Relaxed structures: LaNi5

Shear strain was applied to LaNi5 between [0001] and [11-20]. The strain is the decrease of the right angle between them, in hundredths of a radian. Only the atoms relaxed in the strained cells.

LaNi5 (P6/mmm), +1.12% shear strain between [0001] and [11-20], spin-polarized, relaxed in PBEsol (VASP):
{"group": "C2/m", "cell": {"a": 4.914, "b": 8.512, "c": 3.918, "beta": 90.64}, "sites": [["La", "2a", 0, 0, 0], ["Ni", "2d", 0, 0.5, 0.5], ["Ni", "4f", 0.25, 0.25, 0.5], ["Ni", "4g", 0, 0.3334, 0]]}

LaNi5 (P6/mmm), +2.25% shear strain between [0001] and [11-20], spin-polarized, relaxed in PBEsol (VASP):
{"group": "C2/m", "cell": {"a": 4.914, "b": 8.512, "c": 3.918, "beta": 91.29}, "sites": [["La", "2a", 0, 0, 0], ["Ni", "2d", 0, 0.5, 0.5], ["Ni", "4f", 0.25, 0.25, 0.5], ["Ni", "4g", 0, 0.3335, 0]]}

LaNi5 (P6/mmm), +3.38% shear strain between [0001] and [11-20], spin-polarized, relaxed in PBEsol (VASP):
{"group": "C2/m", "cell": {"a": 4.915, "b": 8.512, "c": 3.919, "beta": 91.94}, "sites": [["La", "2a", 0, 0, 0], ["Ni", "2d", 0, 0.5, 0.5], ["Ni", "4f", 0.25, 0.25, 0.5], ["Ni", "4g", 0, 0.3337, 0]]}
